Relaxed structures from a DFT study of Pb on Ti's site in TiO2 (I41/amd)

They can include metastable forms and reference structures, such as a clean host or a free molecule. Learned potentials proposed many of the starting structures, and made any amorphous part.

A periodic cell (O48PbTi23), relaxed in r2SCAN:
72
Lattice="0 0 9.58 -7.5551 7.5551 0 -9.4438 -1.8888 4.79" pbc="T T T"
Ti -3.816 2.842 1.205
Ti -7.544 6.57 1.195
O -5.675 2.836 1.612
O -9.442 6.608 1.6
O -3.824 2.838 3.239
O -7.566 2.868 3.169
O -11.337 6.636 3.184
O -7.549 6.664 3.174
Ti -9.457 2.882 3.504
Ti -5.659 -0.948 3.595
Ti -5.685 2.832 3.614
Ti -9.443 6.626 3.574
O -9.441 0.947 3.841
O -9.439 4.768 3.945
O -5.713 0.939 4.011
O -1.931 0.956 4.015
O -13.216 4.721 3.999
O -5.696 4.727 4.003
O -9.432 -1.055 5.479
O -9.463 2.942 5.476
O -5.654 -0.951 5.578
O -13.239 2.838 5.58
O -5.663 2.83 5.585
O -9.442 6.62 5.572
Pb -9.443 0.943 5.983
Ti -5.626 0.933 5.995
Ti -1.891 0.946 5.991
Ti -13.219 4.721 5.987
Ti -5.675 4.712 5.988
Ti -9.451 4.762 5.98
O -3.768 0.948 6.403
O -15.103 4.705 6.399
O -7.556 4.733 6.39
O -11.337 4.752 6.397
O -11.439 0.943 6.5
O -7.447 0.94 6.497
O -5.62 0.936 8.025
O -1.879 0.905 7.96
O -13.22 4.713 7.976
O -9.448 4.66 7.96
O -5.661 4.685 7.974
O -9.442 0.94 8.133
Ti -3.767 0.945 8.403
Ti -15.105 4.715 8.382
Ti -11.335 4.728 8.38
Ti -7.557 4.704 8.362
Ti -7.514 0.936 8.469
Ti -11.388 0.951 8.468
O -7.55 6.565 8.736
O -7.498 -0.959 8.807
O -11.373 2.848 8.806
O -7.506 2.824 8.805
O -3.72 2.838 8.806
O -11.291 6.606 8.791
O -7.546 0.936 10.421
O -3.795 0.945 10.375
O -11.354 0.952 10.421
O -15.106 4.707 10.377
O -11.349 4.736 10.375
O -7.562 4.713 10.361
Ti -7.519 -0.979 10.779
Ti -7.552 2.835 10.777
Ti -11.365 2.865 10.774
Ti -11.322 6.62 10.777
O -9.434 -0.961 11.136
O -9.452 2.86 11.133
O -5.651 -0.945 11.179
O -13.235 2.843 11.179
O -7.54 -0.997 12.749
O -11.349 2.877 12.746
Ti -9.436 -1 13.088
Ti -13.23 2.835 13.175

A periodic cell (O48PbTi23, charge +2), relaxed in r2SCAN:
72
Lattice="0 0 9.58 -7.5551 7.5551 0 -9.4438 -1.8888 4.79" pbc="T T T"
Ti -3.917 2.822 1.171
Ti -7.439 6.547 1.252
O -5.729 2.881 1.614
O -9.37 6.846 1.571
O -7.6 2.817 3.132
O -11.293 6.647 3.134
O -7.506 6.668 3.202
O -3.89 2.834 3.263
Ti -9.46 3.02 3.473
Ti -9.402 6.715 3.548
Ti -5.604 -1.001 3.557
Ti -5.769 2.793 3.638
O -9.541 0.972 3.884
O -9.443 4.83 3.92
O -5.724 0.894 3.983
O -13.243 4.691 3.985
O -5.715 4.683 4.049
O -1.894 0.988 4.05
O -9.207 3.043 5.446
O -5.481 -1.027 5.538
O -13.13 2.789 5.566
O -5.895 2.758 5.612
O -9.482 6.669 5.569
O -8.657 -0.822 5.687
Ti -5.61 0.823 5.932
Ti -1.896 0.973 6.035
Pb -9.639 1.135 5.985
Ti -5.71 4.647 6.015
Ti -13.165 4.662 5.986
Ti -9.434 4.858 6.013
O -7.658 0.167 6.319
O -3.82 0.975 6.357
O -15.03 4.535 6.436
O -11.288 4.626 6.408
O -11.548 0.716 6.529
O -7.553 4.89 6.456
O -5.827 0.959 7.839
O -1.935 0.955 7.98
O -13.191 4.744 7.985
O -5.689 4.738 8.018
O -9.433 4.791 7.99
O -9.477 1.036 8.088
Ti -3.832 0.949 8.351
Ti -15.053 4.661 8.417
Ti -11.321 4.741 8.4
Ti -7.558 4.772 8.413
Ti -7.633 0.875 8.511
Ti -11.517 0.961 8.499
O -11.348 6.633 8.748
O -7.539 -0.993 8.832
O -3.844 2.821 8.776
O -11.393 2.851 8.806
O -7.566 2.877 8.779
O -7.565 6.776 8.929
O -3.949 0.943 10.311
O -7.563 0.931 10.375
O -11.367 0.965 10.437
O -15.062 4.675 10.401
O -11.284 4.761 10.377
O -7.596 4.761 10.41
Ti -7.585 2.831 10.731
Ti -11.26 6.655 10.75
Ti -7.454 -1.048 10.776
Ti -11.379 2.879 10.777
O -9.468 2.874 11.117
O -5.622 -0.985 11.153
O -9.432 -0.946 11.177
O -13.261 2.777 11.179
O -7.508 -0.961 12.724
O -11.35 2.89 12.749
Ti -9.372 -0.868 13.035
Ti -13.239 2.822 13.155

A periodic cell (O48PbTi23, charge +4), relaxed in r2SCAN:
72
Lattice="0 0 9.58 -7.5551 7.5551 0 -9.4438 -1.8888 4.79" pbc="T T T"
Ti -3.933 2.856 1.179
Ti -7.665 6.42 1.25
O -9.421 6.82 1.547
O -5.751 2.804 1.639
O -11.302 6.656 3.116
O -7.637 2.771 3.164
O -7.504 6.609 3.159
O -3.896 2.832 3.278
Ti -9.499 3.034 3.523
Ti -5.616 -0.966 3.563
Ti -5.786 2.794 3.627
Ti -9.459 6.723 3.584
O -9.457 4.818 3.912
O -9.462 0.787 3.997
O -5.753 0.906 3.999
O -1.884 0.998 4.006
O -13.181 4.714 3.962
O -5.746 4.683 4.031
O -5.377 -0.978 5.525
O -9.249 3.017 5.462
O -9.523 6.663 5.542
O -5.91 2.765 5.623
O -13.414 2.864 5.591
O -8.058 -1.055 5.74
Ti -5.549 0.871 5.945
Ti -13.043 4.712 5.934
Ti -1.914 0.998 5.981
Pb -9.564 1.082 6.016
Ti -5.69 4.617 6.006
Ti -9.4 4.847 6.014
O -15.123 5.247 6.257
O -7.511 0.167 6.38
O -3.787 1.053 6.364
O -11.281 4.59 6.387
O -11.543 0.907 6.503
O -7.561 4.879 6.458
O -1.927 0.908 7.95
O -5.765 1.016 7.883
O -13.293 4.651 7.871
O -5.706 4.728 8.004
O -9.462 4.802 7.991
O -9.422 0.975 8.066
Ti -3.817 0.97 8.379
Ti -11.357 4.731 8.402
Ti -7.563 4.701 8.395
Ti -7.563 0.889 8.539
Ti -11.537 0.994 8.468
Ti -15.096 4.69 8.514
O -11.426 6.627 8.732
O -7.503 -0.981 8.838
O -11.383 2.858 8.805
O -7.589 2.857 8.796
O -3.791 2.85 8.811
O -7.566 6.748 8.967
O -3.89 0.961 10.321
O -7.595 0.914 10.404
O -11.341 0.975 10.412
O -15.06 4.675 10.391
O -7.532 4.698 10.442
O -11.343 4.756 10.36
Ti -11.343 6.655 10.722
Ti -7.465 -1.024 10.796
Ti -7.618 2.77 10.804
Ti -11.379 2.87 10.792
O -9.446 -0.985 11.108
O -9.489 2.898 11.145
O -5.638 -0.926 11.151
O -13.271 2.774 11.187
O -7.524 -1.033 12.708
O -11.359 2.821 12.778
Ti -9.437 -0.987 12.942
Ti -13.27 2.837 13.169

A periodic cell (O48PbTi23, charge -2), relaxed in r2SCAN:
72
Lattice="0 0 9.58 -7.5551 7.5551 0 -9.4438 -1.8888 4.79" pbc="T T T"
Ti -7.536 6.558 1.132
Ti -3.831 2.852 1.264
O -5.693 2.832 1.647
O -9.428 6.612 1.565
O -7.532 6.732 3.147
O -7.597 2.897 3.162
O -11.336 6.682 3.175
O -3.897 2.826 3.338
Ti -9.464 2.834 3.472
Ti -9.416 6.64 3.541
Ti -5.649 -0.941 3.596
Ti -5.699 2.804 3.643
O -9.425 4.843 3.85
O -5.778 0.922 4.037
O -1.947 0.987 4.022
O -13.219 4.72 4.001
O -5.739 4.727 4.009
O -9.525 3.048 5.347
O -9.389 -1.153 5.353
O -9.464 6.639 5.54
O -5.618 -0.958 5.581
O -13.27 2.844 5.586
O -5.687 2.815 5.618
Ti -9.462 4.779 5.921
Pb -9.442 0.947 5.991
Ti -1.884 0.953 5.985
Ti -13.221 4.722 5.987
Ti -5.681 4.708 5.986
Ti -5.612 0.925 6.057
O -3.749 0.947 6.43
O -15.096 4.693 6.392
O -7.569 4.72 6.361
O -11.343 4.767 6.392
O -7.343 0.851 6.628
O -11.544 1.018 6.623
O -1.851 0.874 7.947
O -9.463 4.601 7.936
O -5.662 4.643 7.966
O -13.221 4.715 7.972
O -5.546 0.962 8.119
Ti -7.575 4.69 8.336
O -9.443 0.942 8.385
Ti -3.746 0.965 8.429
Ti -15.112 4.707 8.38
Ti -11.323 4.734 8.376
Ti -7.553 0.924 8.503
Ti -11.343 0.963 8.499
O -7.565 6.492 8.644
O -7.457 -0.977 8.826
O -7.492 2.795 8.816
O -11.416 2.868 8.822
O -3.657 2.854 8.832
O -11.258 6.606 8.797
O -7.532 4.694 10.335
O -3.769 0.957 10.403
O -15.088 4.69 10.377
O -11.36 4.751 10.374
O -7.495 0.922 10.491
O -11.393 0.966 10.486
Ti -7.517 -0.98 10.78
Ti -7.563 2.83 10.778
Ti -11.372 2.872 10.776
Ti -11.319 6.625 10.777
O -9.421 -1.006 11.066
O -9.464 2.898 11.064
O -5.634 -0.961 11.18
O -13.251 2.848 11.178
O -7.525 -1.036 12.737
O -11.368 2.924 12.73
Ti -9.428 -0.955 13.058
O -9.446 0.945 13.172
Ti -13.236 2.823 13.178

A periodic cell (O48PbTi23, charge -1, atomic moments summing to 0.9 μB), relaxed in r2SCAN:
72
Lattice="0 0 9.58 -7.5551 7.5551 0 -9.4438 -1.8888 4.79" pbc="T T T"
Ti -3.821 2.844 1.232
Ti -7.543 6.566 1.161
O -5.682 2.832 1.627
O -9.437 6.605 1.585
O -7.579 2.883 3.165
O -11.338 6.658 3.18
O -7.542 6.697 3.159
O -3.858 2.831 3.283
Ti -9.453 2.859 3.49
Ti -5.656 -0.944 3.596
Ti -5.685 2.82 3.625
Ti -9.431 6.627 3.559
O -9.443 0.947 3.722
O -9.435 4.802 3.904
O -5.746 0.932 4.026
O -1.939 0.969 4.019
O -13.218 4.721 4.001
O -5.716 4.728 4.005
O -9.424 -1.094 5.421
O -9.475 2.984 5.418
O -5.638 -0.953 5.582
O -13.254 2.84 5.583
O -5.673 2.825 5.6
O -9.456 6.627 5.558
Pb -9.448 0.943 5.989
Ti -5.62 0.932 6.026
Ti -1.888 0.948 5.987
Ti -13.221 4.721 5.987
Ti -5.676 4.712 5.987
Ti -9.454 4.767 5.953
O -3.76 0.949 6.415
O -15.101 4.704 6.394
O -7.56 4.732 6.378
O -11.339 4.751 6.394
O -7.406 0.908 6.556
O -11.482 0.974 6.556
O -9.455 4.631 7.949
O -1.867 0.889 7.953
O -13.221 4.715 7.973
O -5.661 4.665 7.97
O -5.588 0.948 8.07
O -9.443 0.941 8.254
Ti -3.761 0.952 8.414
Ti -15.109 4.713 8.38
Ti -11.329 4.728 8.378
Ti -7.564 4.704 8.351
Ti -7.531 0.935 8.483
Ti -11.361 0.952 8.481
O -7.555 6.532 8.694
O -7.479 -0.966 8.815
O -7.5 2.812 8.81
O -3.689 2.845 8.817
O -11.396 2.855 8.814
O -11.278 6.604 8.793
O -3.783 0.948 10.387
O -15.096 4.7 10.375
O -11.354 4.742 10.375
O -7.546 4.705 10.35
O -7.52 0.93 10.455
O -11.371 0.958 10.453
Ti -7.52 -0.978 10.779
Ti -7.558 2.833 10.777
Ti -11.367 2.868 10.777
Ti -11.322 6.621 10.778
O -9.429 -0.982 11.102
O -9.457 2.876 11.099
O -5.644 -0.953 11.181
O -13.242 2.845 11.179
O -7.534 -1.016 12.743
O -11.356 2.901 12.739
Ti -9.437 -0.974 13.075
Ti -13.23 2.828 13.177

A periodic cell (O48PbTi23, charge +1, atomic moments summing to 0.8 μB), relaxed in r2SCAN:
72
Lattice="0 0 9.58 -7.5551 7.5551 0 -9.4438 -1.8888 4.79" pbc="T T T"
Ti -3.837 2.847 1.188
Ti -7.543 6.556 1.183
O -5.691 2.846 1.606
O -9.441 6.583 1.587
O -3.872 2.827 3.242
O -7.592 2.869 3.157
O -7.548 6.623 3.161
O -11.327 6.674 3.184
Ti -9.485 2.88 3.507
Ti -5.646 -0.948 3.592
Ti -5.75 2.835 3.612
Ti -9.43 6.623 3.558
O -9.445 0.946 3.843
O -9.454 4.766 3.945
O -5.727 0.943 4.012
O -1.822 0.983 3.981
O -13.218 4.722 3.995
O -5.704 4.723 4
O -9.44 -1.059 5.486
O -9.462 2.957 5.486
O -9.46 6.644 5.545
O -5.66 -0.944 5.575
O -13.247 2.84 5.578
O -5.689 2.833 5.584
Pb -9.448 0.948 6.012
Ti -5.613 0.935 5.974
Ti -1.874 0.954 5.981
Ti -13.224 4.723 5.982
Ti -5.686 4.716 5.986
Ti -9.461 4.786 5.972
O -3.762 0.948 6.394
O -15.104 4.701 6.393
O -11.346 4.766 6.392
O -7.567 4.772 6.38
O -7.441 0.933 6.544
O -11.453 0.963 6.54
O -1.86 0.901 7.944
O -9.455 4.699 7.949
O -5.577 0.946 8.033
O -5.678 4.647 7.975
O -13.222 4.717 7.981
O -9.447 0.942 8.293
Ti -3.704 0.947 8.405
Ti -15.111 4.704 8.372
Ti -11.335 4.744 8.372
Ti -7.576 4.717 8.354
Ti -7.369 0.929 8.503
Ti -11.523 0.966 8.496
O -7.542 6.571 8.737
O -7.573 -0.948 8.786
O -11.312 2.838 8.785
O -7.617 2.798 8.773
O -3.709 2.838 8.806
O -11.286 6.613 8.789
O -7.554 4.697 10.34
O -7.472 0.935 10.436
O -11.432 0.96 10.431
O -3.779 0.951 10.373
O -15.095 4.717 10.365
O -11.366 4.734 10.362
Ti -7.519 -0.984 10.786
Ti -7.579 2.831 10.773
Ti -11.376 2.874 10.783
Ti -11.322 6.62 10.775
O -9.427 -0.933 11.136
O -9.47 2.843 11.135
O -5.645 -0.954 11.176
O -13.252 2.861 11.179
O -7.531 -1 12.743
O -11.363 2.876 12.742
Ti -9.416 -0.982 13.087
Ti -13.25 2.841 13.172

A periodic cell (O48PbTi23, charge +3, atomic moments summing to 0.9 μB), relaxed in r2SCAN:
72
Lattice="0 0 9.58 -7.5551 7.5551 0 -9.4438 -1.8888 4.79" pbc="T T T"
Ti -3.88 2.857 1.195
Ti -7.751 6.419 1.221
O -5.724 2.819 1.632
O -9.481 6.806 1.564
O -7.524 6.651 3.128
O -7.609 2.772 3.191
O -3.849 2.872 3.228
O -11.329 6.625 3.153
Ti -9.472 3.002 3.546
Ti -5.652 -0.941 3.588
Ti -5.712 2.817 3.609
Ti -9.481 6.712 3.606
O -9.444 0.74 3.938
O -9.409 4.803 3.911
O -5.724 0.932 4.005
O -1.962 0.984 4.016
O -13.144 4.725 3.975
O -5.747 4.707 4.012
O -9.438 2.978 5.472
O -9.479 6.639 5.55
O -5.581 -0.945 5.563
O -5.708 2.826 5.602
O -13.346 2.869 5.595
O -8.258 -1.47 5.752
Ti -13.023 4.73 5.927
Ti -5.655 0.92 5.977
Pb -9.492 0.979 5.991
Ti -1.982 0.986 5.987
Ti -5.651 4.654 6.01
Ti -9.383 4.796 5.999
O -15.139 4.992 6.141
O -3.805 0.993 6.389
O -11.281 4.725 6.393
O -7.548 4.79 6.434
O -11.491 0.857 6.485
O -7.477 0.887 6.493
O -1.916 0.905 7.941
O -13.314 4.682 7.861
O -5.663 0.976 8.001
O -9.457 4.735 7.979
O -5.687 4.754 8.003
O -9.476 0.932 8.12
Ti -3.796 0.972 8.397
Ti -11.349 4.74 8.404
Ti -7.556 4.69 8.386
Ti -7.511 0.943 8.461
Ti -11.434 0.995 8.474
Ti -15.121 4.697 8.521
O -7.504 -0.956 8.795
O -7.559 2.848 8.812
O -11.395 2.871 8.807
O -3.759 2.857 8.806
O -11.38 6.616 8.764
O -7.668 6.666 8.885
O -3.879 0.965 10.347
O -7.599 0.927 10.416
O -11.354 0.976 10.419
O -15.083 4.701 10.376
O -7.544 4.682 10.421
O -11.346 4.758 10.368
Ti -11.389 6.656 10.739
Ti -7.495 -0.958 10.756
Ti -7.596 2.76 10.821
Ti -11.358 2.876 10.8
O -9.454 -0.979 11.074
O -5.666 -0.904 11.164
O -13.246 2.842 11.198
O -9.476 2.894 11.154
O -7.535 -1.074 12.707
O -11.34 2.817 12.773
Ti -9.443 -1.031 12.898
Ti -13.239 2.836 13.183

A periodic cell (O96PbTi47), relaxed in r2SCAN:
144
Lattice="0 -7.5551 9.58 0 7.5551 9.58 -11.3326 -7.5551 0" pbc="T T T"
O -3.78 -2.83 0.793
Ti -7.499 -4.724 1.207
O -5.637 -4.719 1.622
O -1.893 -0.959 1.61
O -7.506 -4.723 3.23
O -3.758 -4.722 3.19
O -3.78 -0.936 3.187
O -0.001 -0.919 3.183
Ti -9.441 -8.493 3.59
Ti -5.64 -4.722 3.617
Ti -5.667 -0.943 3.598
Ti -1.893 -0.944 3.592
Ti -9.39 -4.72 3.686
O -9.408 -6.616 4.024
O -5.646 -6.614 4.008
O -5.646 -2.829 4.009
O -1.893 -2.832 3.991
O -1.922 0.936 4.023
O -9.439 -8.503 5.583
O -9.418 -4.719 5.637
O -5.667 -4.721 5.596
O -1.895 -4.724 5.577
O -1.897 -0.954 5.583
O -5.669 -0.943 5.588
O -1.921 2.83 5.637
Ti -9.425 -10.386 5.972
Ti -9.436 -6.625 6.003
Ti -5.669 -6.613 5.99
Ti -9.436 -2.812 6.002
Ti -5.668 -2.829 5.991
Ti -1.908 -2.838 5.974
Ti -5.667 0.942 5.991
Ti -1.899 0.924 6.003
O 0.001 -2.819 6.338
O -7.55 -6.622 6.402
O -3.788 -6.603 6.391
O -7.55 -2.818 6.402
O -3.785 -2.838 6.392
O -3.785 0.932 6.402
O -0.002 0.945 6.38
O -0.001 4.722 6.379
O -9.434 -10.358 7.949
O -9.437 -6.609 7.978
O -5.664 -6.608 7.981
O -1.9 -6.64 7.951
O -9.437 -2.836 7.978
O -5.662 -2.837 7.982
O -1.898 -2.803 7.951
O -5.672 0.948 7.982
O -1.898 0.947 7.978
O -1.897 4.719 7.978
Ti 0 -2.785 8.287
Ti -7.555 -10.389 8.383
Ti -7.55 -6.614 8.389
Ti -3.78 -6.609 8.384
Ti -7.55 -2.835 8.389
Ti -3.778 -2.829 8.386
Ti -7.558 0.942 8.386
Ti -3.785 0.947 8.389
Ti -0.001 0.957 8.356
Ti -0.001 4.708 8.355
O 0 -4.721 8.62
O -11.33 -8.462 8.744
O -0.002 6.574 8.742
O -7.549 -8.5 8.79
O -3.782 -8.498 8.791
O -7.552 -4.724 8.791
O -3.757 -4.72 8.796
O -7.549 -0.947 8.791
O -3.784 -0.941 8.792
O -3.781 2.836 8.79
O 0 2.833 8.774
O -11.331 -14.286 10.263
O -0.007 -2.712 10.264
O -7.534 -10.387 10.367
O -7.555 -6.612 10.373
O -3.804 -6.61 10.368
O -7.555 -2.836 10.373
O -3.799 -2.829 10.371
O -7.534 0.941 10.37
O -3.781 0.948 10.373
O 0 0.963 10.353
O -0.002 4.704 10.352
Ti -7.553 -8.504 10.779
Ti -3.78 -8.495 10.779
Ti -7.572 -4.725 10.776
Ti -3.834 -4.72 10.787
Pb -0.001 -4.723 10.781
Ti -7.552 -0.946 10.778
Ti -3.78 -0.942 10.779
Ti -0.001 -0.896 10.772
Ti -3.761 2.837 10.775
Ti 0 2.834 10.772
Ti 0.001 6.563 10.773
O -9.441 -8.485 11.189
O -5.667 -8.499 11.191
O -9.452 -4.721 11.183
O -5.696 -4.722 11.203
O -9.44 -0.963 11.187
O -5.667 -0.944 11.189
O -1.893 -0.923 11.188
O -1.882 2.834 11.182
O -9.319 -12.275 11.291
O -2.014 -4.725 11.292
O -7.553 -8.505 12.767
O -7.576 -4.721 12.771
O -3.827 -4.718 12.813
O -3.781 -0.951 12.767
O 0 -0.968 12.763
O -7.554 -0.938 12.766
O -0.001 2.833 12.762
O -11.331 -12.275 12.939
Ti -9.441 -8.499 13.172
Ti -9.453 -4.718 13.173
Ti -5.696 -4.719 13.199
Ti -1.893 -0.951 13.171
Ti -5.667 -0.943 13.177
Ti -1.883 2.83 13.173
Ti -1.947 -4.724 13.266
O -9.407 -10.378 13.604
O -9.44 -6.61 13.57
O -5.686 -6.612 13.589
O -9.44 -2.827 13.569
O -5.687 -2.828 13.588
O -1.921 -2.828 13.603
O -1.892 0.939 13.57
O -9.44 -8.489 15.164
O -9.443 -4.718 15.157
O -5.671 -4.721 15.177
O -5.669 -0.943 15.168
O -1.899 -0.94 15.164
Ti -9.427 -6.604 15.554
Ti -5.666 -2.829 15.57
Ti -1.899 -2.818 15.583
Ti -1.91 0.944 15.552
O -0.003 0.932 15.918
O -7.55 -6.602 15.971
O -7.548 -2.839 15.97
O -3.785 -2.819 15.981
O -9.437 -6.639 17.531
O -5.67 -2.836 17.56
Ti -0.003 0.895 17.868
Ti -3.785 -2.829 17.968
O -7.576 -4.723 18.374

A periodic cell (O96PbTi47, charge +2), relaxed in r2SCAN:
144
Lattice="0 -7.5551 9.58 0 7.5551 9.58 -11.3326 -7.5551 0" pbc="T T T"
O -3.714 -2.827 0.803
O -10.531 -6.502 0.886
Ti -7.456 -4.839 1.129
O -9.534 -5.509 1.52
O -5.678 -4.709 1.566
O -1.826 -0.767 1.601
O -7.689 -4.734 3.052
O -11.292 -8.486 3.217
O -3.821 -4.735 3.179
O -3.753 -0.96 3.17
Ti -9.379 -8.553 3.623
Ti -5.714 -4.737 3.581
Ti -5.654 -0.976 3.57
Ti -1.869 -0.926 3.586
Ti -9.502 -4.807 3.749
O -5.704 -6.617 3.98
O -5.699 -2.867 3.981
O -1.898 -2.83 3.974
O -1.898 0.937 4.049
O -9.426 -6.671 4.074
O -5.714 -4.741 5.55
O -9.409 -8.55 5.62
O -9.449 -4.75 5.618
O -1.881 -4.728 5.568
O -5.628 -0.984 5.564
O -1.884 -0.957 5.588
O -1.914 2.834 5.65
Ti -9.404 -10.446 5.982
Ti -9.412 -6.703 6.04
Ti -5.673 -6.626 5.979
Ti -5.668 -2.855 5.979
Ti -9.438 -2.816 5.99
Ti -1.911 -2.843 5.957
Ti -5.617 0.904 5.956
Ti -1.877 0.908 6.018
O -11.328 -10.376 6.331
O -11.321 -6.605 6.402
O -7.548 -6.647 6.408
O -3.785 -6.591 6.376
O -7.56 -2.86 6.39
O -3.782 -2.885 6.382
O -11.331 -2.796 6.415
O -3.759 0.911 6.398
O -9.44 -10.401 7.94
O -9.428 -6.611 8.008
O -5.659 -6.621 7.961
O -1.881 -6.623 7.958
O -5.661 -2.858 7.966
O -9.453 -2.784 7.984
O -1.889 -2.796 7.952
O -5.644 0.921 7.953
O -1.887 0.987 7.995
O -1.876 4.783 7.995
Ti -11.33 -10.217 8.246
Ti -7.504 0.87 8.342
Ti -7.568 -10.427 8.394
Ti -7.527 -6.645 8.408
Ti -3.769 -6.626 8.375
Ti -11.322 -6.517 8.35
Ti -7.549 -2.873 8.373
Ti -3.774 -2.837 8.374
Ti -3.769 0.941 8.394
Ti 0 4.805 8.383
O -0.064 -4.705 8.657
O -0.02 -0.853 8.719
O -7.542 -8.545 8.8
O -3.762 -8.502 8.784
O -7.574 -4.755 8.782
O -3.765 -4.731 8.798
O -11.328 -4.633 8.793
O -7.556 -0.992 8.772
O -3.773 -0.954 8.792
O -3.778 2.833 8.797
O -0.001 6.764 8.924
O -11.136 -10.196 10.234
O -3.906 -6.629 10.348
O -7.381 0.855 10.322
O -7.723 -10.469 10.377
O -7.512 -6.645 10.376
O -7.517 -2.88 10.352
O -3.725 -2.857 10.367
O -3.784 0.936 10.38
O -0.012 1.006 10.351
O -0.021 4.764 10.405
Ti -7.547 -8.563 10.776
Ti -3.743 -8.487 10.778
Ti -11.316 -8.382 10.796
Ti -7.586 -4.764 10.767
Ti -3.899 -4.735 10.755
Pb -0.175 -4.554 10.77
Ti -7.495 -1.017 10.776
Ti -3.756 -0.96 10.774
Ti -3.748 2.834 10.768
Ti -0.008 2.857 10.788
Ti -11.233 -1.012 10.851
O -5.66 -8.591 11.172
O -9.425 -8.401 11.193
O -9.462 -4.716 11.172
O -5.71 -4.714 11.211
O -9.37 -1.106 11.232
O -5.629 -1.046 11.197
O -1.866 -0.966 11.178
O -1.897 2.832 11.186
O -2.081 -4.947 11.319
O -11.324 -8.515 12.749
O -7.543 -8.547 12.764
O -7.589 -4.755 12.764
O -3.853 -4.699 12.838
O -7.516 -0.931 12.775
O -3.757 -0.935 12.77
O -0.018 2.839 12.762
O -0.017 -4.676 12.885
Ti -9.422 -8.539 13.156
Ti -9.468 -4.752 13.165
Ti -5.732 -4.732 13.218
Ti -5.636 -0.966 13.187
Ti -1.882 -0.949 13.178
Ti -1.918 2.829 13.175
Ti -2.045 -4.732 13.308
O -9.44 -10.417 13.578
O -9.44 -6.635 13.551
O -5.674 -6.642 13.566
O -9.42 -2.864 13.582
O -5.706 -2.843 13.605
O -1.911 -2.834 13.599
O -1.888 0.941 13.569
O -9.435 -8.517 15.147
O -9.429 -4.755 15.15
O -5.658 -4.746 15.176
O -5.638 -0.954 15.168
O -1.886 -0.938 15.164
Ti -9.359 -6.638 15.515
Ti -5.659 -2.848 15.584
Ti -1.893 -2.811 15.595
Ti -1.927 0.943 15.562
O -7.509 -6.67 15.925
O -11.31 -6.614 15.928
O -7.537 -2.871 15.978
O -3.776 -2.835 15.995
O -9.391 -6.631 17.479
O -5.67 -2.851 17.586
Ti -11.261 -6.545 17.785
Ti -3.787 -2.828 17.977
O -7.564 -4.78 18.341
